Relaxed structures: InVCSn

In InVCSn at 0.5 GPa, every V atom was replaced by Nb or Ta. Each began in the structure of InVCSn, and the atoms and the lattice relaxed at 0.5 GPa within its symmetry.

InVCSn (P3m1), at 0.5 GPa, spin-polarized, relaxed in PBE (GPAW):
{"group": "P3m1", "cell": {"a": 3.478, "c": 7.585}, "sites": [["C", "1b", "1/3", "2/3", 0.8447], ["In", "1c", "2/3", "1/3", 0.9583], ["Sn", "1c", "2/3", "1/3", 0.3386], ["V", "1b", "1/3", "2/3", 0.6084]]}

InNbCSn (P3m1), at 0.5 GPa, relaxed in PBE (GPAW):
{"group": "P3m1", "cell": {"a": 3.438, "c": 8.024}, "sites": [["C", "1b", "1/3", "2/3", 0.8493], ["In", "1c", "2/3", "1/3", 0.9638], ["Nb", "1b", "1/3", "2/3", 0.6127], ["Sn", "1c", "2/3", "1/3", 0.3242]]}

InTaCSn (P3m1), at 0.5 GPa, relaxed in PBE (GPAW):
{"group": "P3m1", "cell": {"a": 3.422, "c": 8.055}, "sites": [["C", "1b", "1/3", "2/3", 0.8506], ["In", "1c", "2/3", "1/3", 0.9641], ["Sn", "1c", "2/3", "1/3", 0.3227], ["Ta", "1b", "1/3", "2/3", 0.6125]]}
